Orthorhombic Ga3AlPBi3 from first principles

This crystal was derived from Ga3AlPSb3 (Pmm2; itself made from GaSb by substitution) by replacing Sb by Bi.

r2SCAN: meta-GGA DFT (our DFT code), gave the structure
PBEsol: plane-wave DFT (our DFT code), relaxed for itself
PET-MAD-S 1.6: machine-learned potential, relaxed for itself

Computing times, on virtual CPUs of a shared AMD EPYC server
Method | k-points | One run
r2SCAN (our DFT code) | 9×9×3 | 96 s on 1 CPU
r2SCAN (VASP) | 9×9×3 | not given
PBEsol (our DFT code) | 9×9×3 | 78 s on 1 CPU
TASK (VASP) | 9×9×3 | not given
r2SCAN+SOC (our DFT code) | 9×9×3 | 2.2 min on 2 CPUs
HSE06 (our DFT code) | 9×9×3 | 74 s on 8 CPUs
PET-MAD-S 1.6 | n/a | under 1 s on 1 CPU
One run is the wall time to compute the 8-atom cell from scratch, at fixed geometry with those k-points, plus any analysis of its bands, orbitals and charges, which differs between methods.

The formation energy's elemental references include orthorhombic P. The density of states is a broadened average over interpolated bands, and can be 20% or more from the value at the Fermi level itself.

Orthorhombic, Pmm2 (No. 25), with a = 4.315 Å, b = 4.335 Å, c = 12.285 Å
Al 1d (1/2, 1/2, 0.7252)
P 1b (0, 1/2, 0.6264)
Ga 1a (0, 0, 0.9916), 1a (0, 0, 0.5242), 1d (1/2, 1/2, 0.2585)
Bi 1c (1/2, 0, 0.8587), 1c (1/2, 0, 0.3906), 1b (0, 1/2, 0.1247)

Property | r2SCAN | PBEsol | PET-MAD-S 1.6
Formation energy (eV/atom) | −0.089 | 0.000 | −0.088
Volume per atom (Å³) | 28.73 | 28.46 | 28.81
Bulk modulus (GPa) | n/a | 49 | 49
Density of states at E_F (states/eV per atom) | 0.04 | 0.08 | n/a
Shear modulus (GPa) | n/a | 24 | 29
Debye temperature from elasticity (K) | n/a | 209 | 229
Highest phonon at Γ (cm⁻¹) | n/a | 344 | 346

It has no band gap in r2SCAN.

At 0 K, PBEsol finds no imaginary vibration at the zone centre.